Relaxed structures: YCd2

Films of YCd2 with (11-20) faces were cut to different thicknesses. Each has the bulk's composition, and bare surfaces. The in-plane lattice was held at the bulk's, and all atoms relaxed.

YCd2 (P6/mmm), relaxed in PBE (Quantum ESPRESSO):
{"group": "P6/mmm", "cell": {"a": 4.948, "c": 3.502}, "sites": [["Cd", "2d", "1/3", "2/3", 0.5], ["Y", "1a", 0, 0, 0]]}

The (11-20) surface of YCd2 (P6/mmm), 5.0 Å film, relaxed in PBE (Quantum ESPRESSO):
6
Lattice="3.5018 0 0 0 8.5707 0 0 0 15.4764" pbc="T T F"
Cd 1.751 1.558 6.231
Cd 1.751 7.013 6.231
Y 0 4.285 7.096
Y 0 0 8.38
Cd 1.751 2.727 9.245
Cd 1.751 5.843 9.245

The (11-20) surface of YCd2 (P6/mmm), 7.4 Å film, relaxed in PBE (Quantum ESPRESSO):
9
Lattice="3.5018 0 0 0 8.5707 0 0 0 17.9529" pbc="T T F"
Cd 1.751 1.461 6.362
Cd 1.751 7.109 6.362
Y 0 4.285 6.623
Y 0 0 8.976
Cd 1.751 2.827 8.976
Cd 1.751 5.743 8.976
Y 0 4.285 11.33
Cd 1.751 1.461 11.591
Cd 1.751 7.109 11.591

The (11-20) surface of YCd2 (P6/mmm), 9.9 Å film, relaxed in PBE (Quantum ESPRESSO):
12
Lattice="3.5018 0 0 0 8.5707 0 0 0 20.4293" pbc="T T F"
Cd 1.751 1.482 6.32
Cd 1.751 7.088 6.32
Y 0 4.285 6.613
Y 0 0 8.824
Cd 1.751 2.859 9.004
Cd 1.751 5.711 9.004
Cd 1.751 1.426 11.425
Cd 1.751 7.145 11.425
Y 0 4.285 11.605
Y 0 0 13.817
Cd 1.751 2.803 14.109
Cd 1.751 5.768 14.109

The (11-20) surface of YCd2 (P6/mmm), 12.4 Å film, relaxed in PBE (Quantum ESPRESSO):
15
Lattice="3.5018 0 0 0 8.5707 0 0 0 22.9058" pbc="T T F"
Cd 1.751 1.47 6.341
Cd 1.751 7.101 6.341
Y 0 4.285 6.632
Y 0 0 8.851
Cd 1.751 2.845 8.998
Cd 1.751 5.725 8.998
Cd 1.751 1.404 11.453
Y 0 4.285 11.453
Cd 1.751 7.167 11.453
Cd 1.751 2.845 13.908
Cd 1.751 5.725 13.908
Y 0 0 14.054
Y 0 4.285 16.273
Cd 1.751 1.47 16.565
Cd 1.751 7.101 16.565
